Relaxed structures: Hf2VCN2

In Hf2VCN2, one Hf atom in 8 (next to 6 N) was replaced by Ti, Zr or Ta. All runs used one cell of 24 atoms, in which the atoms and the lattice relaxed.

Hf2VCN2 (P3m1), relaxed in r2SCAN:
{"group": "P3m1", "cell": {"a": 3.171, "c": 7.53}, "sites": [["C", "1b", "1/3", "2/3", 0.1839], ["Hf", "1b", "1/3", "2/3", 0.6487], ["Hf", "1c", "2/3", "1/3", 0.0186], ["N", "1a", 0, 0, 0.8253], ["N", "1c", "2/3", "1/3", 0.4973], ["V", "1a", 0, 0, 0.3262]]}

Hf2VCN2 (P3m1), relaxed in r2SCAN+SOC:
{"group": "P3m1", "cell": {"a": 3.17, "c": 7.527}, "sites": [["C", "1c", "2/3", "1/3", 0.8163], ["Hf", "1a", 0, 0, 0.9814], ["Hf", "1c", "2/3", "1/3", 0.3513], ["N", "1a", 0, 0, 0.5026], ["N", "1b", "1/3", "2/3", 0.1747], ["V", "1b", "1/3", "2/3", 0.6738]]}

Ti substituting for Hf (next to 6 N) in Hf2VCN2 (P3m1), 1 in 8, relaxed in r2SCAN (doubtful: the cells may differ in a second way, such as a distortion that only some of them made, so their differences needn't come from the stated change):
{"group": "P3m1", "cell": {"a": 6.292, "c": 7.527}, "sites": [["C", "1a", 0, 0, 0.8258], ["C", "3d", 0.0046, 0.5023, 0.8132], ["Hf", "1c", "2/3", "1/3", 0.9735], ["Hf", "3d", 0.1655, 0.331, 0.99], ["Hf", "3d", 0.5005, 0.0009, 0.3504], ["N", "1b", "1/3", "2/3", 0.1742], ["N", "1c", "2/3", "1/3", 0.5044], ["N", "3d", 0.1626, 0.3252, 0.5026], ["N", "3d", 0.3345, 0.1672, 0.1746], ["Ti", "1a", 0, 0, 0.3517], ["V", "1b", "1/3", "2/3", 0.6791], ["V", "3d", 0.3015, 0.1507, 0.6662]]}

Ti substituting for Hf (next to 6 N) in Hf2VCN2 (P3m1), 1 in 8, relaxed in PBEsol (doubtful: the cells may differ in a second way, such as a distortion that only some of them made, so their differences needn't come from the stated change):
{"group": "P3m1", "cell": {"a": 6.243, "c": 7.478}, "sites": [["C", "1a", 0, 0, 0.8232], ["C", "3d", 0.0037, 0.5018, 0.8113], ["Hf", "1c", "2/3", "1/3", 0.9765], ["Hf", "3d", 0.1657, 0.3314, 0.9908], ["Hf", "3d", 0.5003, 0.0005, 0.3501], ["N", "1b", "1/3", "2/3", 0.1732], ["N", "1c", "2/3", "1/3", 0.5103], ["N", "3d", 0.1624, 0.3248, 0.5055], ["N", "3d", 0.3337, 0.1669, 0.1743], ["Ti", "1a", 0, 0, 0.3495], ["V", "1b", "1/3", "2/3", 0.6768], ["V", "3d", 0.3041, 0.1521, 0.6648]]}

Ti substituting for Hf (next to 6 N) in Hf2VCN2 (P3m1), 1 in 8, relaxed in r2SCAN+SOC (doubtful: the cells may differ in a second way, such as a distortion that only some of them made, so their differences needn't come from the stated change):
{"group": "P3m1", "cell": {"a": 6.289, "c": 7.524}, "sites": [["C", "1a", 0, 0, 0.826], ["C", "3d", 0.0046, 0.5023, 0.8134], ["Hf", "1c", "2/3", "1/3", 0.9733], ["Hf", "3d", 0.1655, 0.331, 0.9899], ["Hf", "3d", 0.5005, 0.0009, 0.3503], ["N", "1b", "1/3", "2/3", 0.1741], ["N", "1c", "2/3", "1/3", 0.5041], ["N", "3d", 0.1627, 0.3253, 0.5024], ["N", "3d", 0.3346, 0.1673, 0.1746], ["Ti", "1a", 0, 0, 0.3522], ["V", "1b", "1/3", "2/3", 0.6788], ["V", "3d", 0.3014, 0.1507, 0.6664]]}

Zr substituting for Hf (next to 6 N) in Hf2VCN2 (P3m1), 1 in 8, relaxed in r2SCAN (doubtful: the cells may differ in a second way, such as a distortion that only some of them made, so their differences needn't come from the stated change):
{"group": "P3m1", "cell": {"a": 6.337, "c": 7.556}, "sites": [["C", "1a", 0, 0, 0.8239], ["C", "3d", 0.002, 0.501, 0.8144], ["Hf", "1c", "2/3", "1/3", 0.9759], ["Hf", "3d", 0.1667, 0.3333, 0.9855], ["Hf", "3d", 0.5002, 0.0005, 0.3507], ["N", "1b", "1/3", "2/3", 0.1735], ["N", "1c", "2/3", "1/3", 0.5019], ["N", "3d", 0.1681, 0.3363, 0.5065], ["N", "3d", 0.3388, 0.1694, 0.1723], ["V", "1b", "1/3", "2/3", 0.6748], ["V", "3d", 0.3104, 0.1552, 0.671], ["Zr", "1a", 0, 0, 0.3488]]}

Zr substituting for Hf (next to 6 N) in Hf2VCN2 (P3m1), 1 in 8, relaxed in PBEsol (doubtful: the cells may differ in a second way, such as a distortion that only some of them made, so their differences needn't come from the stated change):
{"group": "P3m1", "cell": {"a": 6.283, "c": 7.513}, "sites": [["C", "1a", 0, 0, 0.8215], ["C", "3d", 0.002, 0.501, 0.8124], ["Hf", "1c", "2/3", "1/3", 0.978], ["Hf", "3d", 0.1666, 0.3332, 0.9875], ["Hf", "3d", 0.5001, 0.0003, 0.3499], ["N", "1b", "1/3", "2/3", 0.1723], ["N", "1c", "2/3", "1/3", 0.5084], ["N", "3d", 0.168, 0.336, 0.5106], ["N", "3d", 0.3392, 0.1696, 0.1709], ["V", "1b", "1/3", "2/3", 0.6737], ["V", "3d", 0.3109, 0.1555, 0.6683], ["Zr", "1a", 0, 0, 0.347]]}

Zr substituting for Hf (next to 6 N) in Hf2VCN2 (P3m1), 1 in 8, relaxed in r2SCAN+SOC (doubtful: the cells may differ in a second way, such as a distortion that only some of them made, so their differences needn't come from the stated change):
{"group": "P3m1", "cell": {"a": 6.335, "c": 7.553}, "sites": [["C", "1a", 0, 0, 0.8242], ["C", "3d", 0.0019, 0.501, 0.8146], ["Hf", "1c", "2/3", "1/3", 0.9758], ["Hf", "3d", "1/6", 0.3333, 0.9854], ["Hf", "3d", 0.5002, 0.0005, 0.3507], ["N", "1b", "1/3", "2/3", 0.1735], ["N", "1c", "2/3", "1/3", 0.5017], ["N", "3d", 0.1682, 0.3363, 0.5064], ["N", "3d", 0.3388, 0.1694, 0.1723], ["V", "1b", "1/3", "2/3", 0.6745], ["V", "3d", 0.3104, 0.1552, 0.6711], ["Zr", "1a", 0, 0, 0.3489]]}

Ta substituting for Hf (next to 6 N) in Hf2VCN2 (P3m1), 1 in 8, relaxed in r2SCAN (doubtful: the cells may differ in a second way, such as a distortion that only some of them made, so their differences needn't come from the stated change):
{"group": "P3m1", "cell": {"a": 6.312, "c": 7.541}, "sites": [["C", "1a", 0, 0, 0.8254], ["C", "3d", 0.0057, 0.5028, 0.8137], ["Hf", "1c", "2/3", "1/3", 0.9726], ["Hf", "3d", 0.1655, 0.331, 0.9898], ["Hf", "3d", 0.5006, 0.0012, 0.3498], ["N", "1b", "1/3", "2/3", 0.174], ["N", "1c", "2/3", "1/3", 0.5038], ["N", "3d", 0.1668, 0.3337, 0.505], ["N", "3d", 0.3344, 0.1672, 0.1742], ["Ta", "1a", 0, 0, 0.3516], ["V", "1b", "1/3", "2/3", 0.6846], ["V", "3d", 0.3, 0.15, 0.6636]]}

Ta substituting for Hf (next to 6 N) in Hf2VCN2 (P3m1), 1 in 8, relaxed in PBEsol (doubtful: the cells may differ in a second way, such as a distortion that only some of them made, so their differences needn't come from the stated change):
{"group": "P3m1", "cell": {"a": 6.262, "c": 7.498}, "sites": [["C", "1a", 0, 0, 0.8228], ["C", "3d", 0.0039, 0.5019, 0.8118], ["Hf", "1c", "2/3", "1/3", 0.9764], ["Hf", "3d", 0.1658, 0.3317, 0.99], ["Hf", "3d", 0.5003, 0.0006, 0.3498], ["N", "1b", "1/3", "2/3", 0.173], ["N", "1c", "2/3", "1/3", 0.5096], ["N", "3d", 0.1659, 0.3318, 0.5079], ["N", "3d", 0.3343, 0.1672, 0.1735], ["Ta", "1a", 0, 0, 0.3482], ["V", "1b", "1/3", "2/3", 0.6807], ["V", "3d", 0.3039, 0.152, 0.6634]]}

Ta substituting for Hf (next to 6 N) in Hf2VCN2 (P3m1), 1 in 8, relaxed in r2SCAN+SOC (doubtful: the cells may differ in a second way, such as a distortion that only some of them made, so their differences needn't come from the stated change):
{"group": "P3m1", "cell": {"a": 6.309, "c": 7.541}, "sites": [["C", "1a", 0, 0, 0.8255], ["C", "3d", 0.0057, 0.5029, 0.8139], ["Hf", "1c", "2/3", "1/3", 0.9726], ["Hf", "3d", 0.1655, 0.331, 0.9899], ["Hf", "3d", 0.5006, 0.0012, 0.3497], ["N", "1b", "1/3", "2/3", 0.174], ["N", "1c", "2/3", "1/3", 0.5037], ["N", "3d", 0.1669, 0.3338, 0.505], ["N", "3d", 0.3345, 0.1673, 0.1741], ["Ta", "1a", 0, 0, 0.3511], ["V", "1b", "1/3", "2/3", 0.6848], ["V", "3d", 0.2999, 0.1499, 0.6635]]}
